Relaxed structures: BiSbS2

Biaxial strain was applied to BiSbS2 in the (0001) plane. Positive strain is tensile. The atoms and the rest of the lattice relaxed, so that the only stress is the imposed one.

BiSbS2 (P3m1), +1.2% biaxial strain in the (0001) plane, relaxed in PBE+D3(BJ) (VASP):
{"group": "P3m1", "cell": {"a": 4.099, "c": 21.373}, "sites": [["Bi", "1b", "1/3", "2/3", 0.1254], ["Bi", "1b", "1/3", "2/3", 0.8796], ["Bi", "1c", "2/3", "1/3", 0.711], ["S", "1a", 0, 0, 0.0605], ["S", "1a", 0, 0, 0.7938], ["S", "1b", "1/3", "2/3", 0.3515], ["S", "1b", "1/3", "2/3", 0.644], ["S", "1c", "2/3", "1/3", 0.2106], ["S", "1c", "2/3", "1/3", 0.9442], ["Sb", "1a", 0, 0, 0.2883], ["Sb", "1a", 0, 0, 0.5335], ["Sb", "1c", "2/3", "1/3", 0.4577]]}

BiSbS2 (P3m1), +2.4% biaxial strain in the (0001) plane, relaxed in PBE+D3(BJ) (VASP):
{"group": "P3m1", "cell": {"a": 4.147, "c": 21.035}, "sites": [["Bi", "1b", "1/3", "2/3", 0.1253], ["Bi", "1b", "1/3", "2/3", 0.8799], ["Bi", "1c", "2/3", "1/3", 0.7107], ["S", "1a", 0, 0, 0.0606], ["S", "1a", 0, 0, 0.7937], ["S", "1b", "1/3", "2/3", 0.3515], ["S", "1b", "1/3", "2/3", 0.6439], ["S", "1c", "2/3", "1/3", 0.2108], ["S", "1c", "2/3", "1/3", 0.9443], ["Sb", "1a", 0, 0, 0.2886], ["Sb", "1a", 0, 0, 0.5333], ["Sb", "1c", "2/3", "1/3", 0.4574]]}

BiSbS2 (P3m1), +3.6% biaxial strain in the (0001) plane, relaxed in PBE+D3(BJ) (VASP):
{"group": "P3m1", "cell": {"a": 4.196, "c": 20.714}, "sites": [["Bi", "1b", "1/3", "2/3", 0.1251], ["Bi", "1b", "1/3", "2/3", 0.8803], ["Bi", "1c", "2/3", "1/3", 0.7105], ["S", "1a", 0, 0, 0.0608], ["S", "1a", 0, 0, 0.7936], ["S", "1b", "1/3", "2/3", 0.3513], ["S", "1b", "1/3", "2/3", 0.644], ["S", "1c", "2/3", "1/3", 0.2109], ["S", "1c", "2/3", "1/3", 0.9442], ["Sb", "1a", 0, 0, 0.2888], ["Sb", "1a", 0, 0, 0.5333], ["Sb", "1c", "2/3", "1/3", 0.4572]]}

BiSbS2 (P3m1), +3.6% biaxial strain in the (0001) plane, other dimensions held, relaxed in PBE+D3(BJ) (VASP):
{"group": "P3m1", "cell": {"a": 4.196, "c": 21.687}, "sites": [["Bi", "1b", "1/3", "2/3", 0.1302], ["Bi", "1b", "1/3", "2/3", 0.875], ["Bi", "1c", "2/3", "1/3", 0.7099], ["S", "1a", 0, 0, 0.0682], ["S", "1a", 0, 0, 0.7908], ["S", "1b", "1/3", "2/3", 0.3503], ["S", "1b", "1/3", "2/3", 0.6458], ["S", "1c", "2/3", "1/3", 0.2138], ["S", "1c", "2/3", "1/3", 0.9367], ["Sb", "1a", 0, 0, 0.2896], ["Sb", "1a", 0, 0, 0.5314], ["Sb", "1c", "2/3", "1/3", 0.4582]]}
